Relaxed structures: CePtBi

Films of CePtBi with (110) faces were cut to different thicknesses. Each has the bulk's composition, and bare surfaces. The in-plane lattice was held at the bulk's, and all atoms relaxed.

CePtBi (F-43m), spin-polarized, relaxed in MS1 (VASP):
{"group": "F-43m", "cell": {"a": 6.806}, "sites": [["Bi", "4b", 0, 0, 0.5], ["Ce", "4a", 0, 0, 0], ["Pt", "4c", 0.25, 0.25, 0.25]]}

The (110) surface of CePtBi (F-43m), 9.6 Å film, spin-polarized, relaxed in PBEsol (VASP):
12
Lattice="6.7628 0 0 0 4.782 0 0 0 20.1724" pbc="T T F"
Bi 0.018 2.391 6.355
Ce 3.419 2.391 6.548
Pt 5.071 0 6.745
Pt 1.696 2.391 8.82
Bi 3.335 0 8.95
Ce 6.75 0 8.875
Bi 6.716 2.391 11.223
Ce 3.368 2.391 11.297
Pt 5.077 0 11.353
Pt 1.69 2.391 13.428
Ce 0.037 0 13.624
Bi 3.399 0 13.817

The (110) surface of CePtBi (F-43m), 9.6 Å film, spin-polarized, relaxed in MS1 (VASP):
12
Lattice="6.8064 0 0 0 4.8129 0 0 0 20.1724" pbc="T T F"
Bi 0.002 2.406 6.353
Ce 3.422 2.406 6.517
Pt 5.123 0 6.738
Pt 1.731 2.406 8.803
Bi 3.352 0 8.918
Ce 6.789 0 8.863
Ce 3.386 2.406 11.309
Bi 6.755 2.406 11.254
Pt 5.134 0 11.369
Pt 1.72 2.406 13.435
Ce 0.019 0 13.655
Bi 3.405 0 13.82
